Relaxed structures: HfAl3

In HfAl3, every Hf atom was replaced by Ti or Ta. Each began in the structure of HfAl3, and the atoms and the lattice relaxed within its symmetry.

HfAl3 (I4/mmm), relaxed in PBEsol (our DFT code):
{"group": "I4/mmm", "cell": {"a": 3.913, "c": 8.834}, "sites": [["Al", "2b", 0, 0, 0.5], ["Al", "4d", 0, 0.5, 0.25], ["Hf", "2a", 0, 0, 0]]}

HfAl3 (I4/mmm), relaxed in vdW-DF-C09 (SIESTA):
{"group": "I4/mmm", "cell": {"a": 3.932, "c": 8.864}, "sites": [["Al", "2b", 0, 0, 0.5], ["Al", "4d", 0, 0.5, 0.25], ["Hf", "2a", 0, 0, 0]]}

TiAl3 (I4/mmm), relaxed in vdW-DF-C09 (SIESTA):
{"group": "I4/mmm", "cell": {"a": 3.836, "c": 8.59}, "sites": [["Al", "2b", 0, 0, 0.5], ["Al", "4d", 0, 0.5, 0.25], ["Ti", "2a", 0, 0, 0]]}

TaAl3 (I4/mmm), held on the lattice of HfAl3, relaxed in PBEsol (our DFT code):
{"group": "I4/mmm", "cell": {"a": 3.913, "c": 8.834}, "sites": [["Al", "2b", 0, 0, 0.5], ["Al", "4d", 0, 0.5, 0.25], ["Ta", "2a", 0, 0, 0]]}

TaAl3 (I4/mmm), held on the lattice of HfAl3, relaxed in r2SCAN (our DFT code):
{"group": "I4/mmm", "cell": {"a": 3.919, "c": 8.865}, "sites": [["Al", "2b", 0, 0, 0.5], ["Al", "4d", 0, 0.5, 0.25], ["Ta", "2a", 0, 0, 0]]}

TaAl3 (I4/mmm), held on the lattice of HfAl3, relaxed in vdW-DF-C09 (SIESTA):
{"group": "I4/mmm", "cell": {"a": 3.932, "c": 8.864}, "sites": [["Al", "2b", 0, 0, 0.5], ["Al", "4d", 0, 0.5, 0.25], ["Ta", "2a", 0, 0, 0]]}
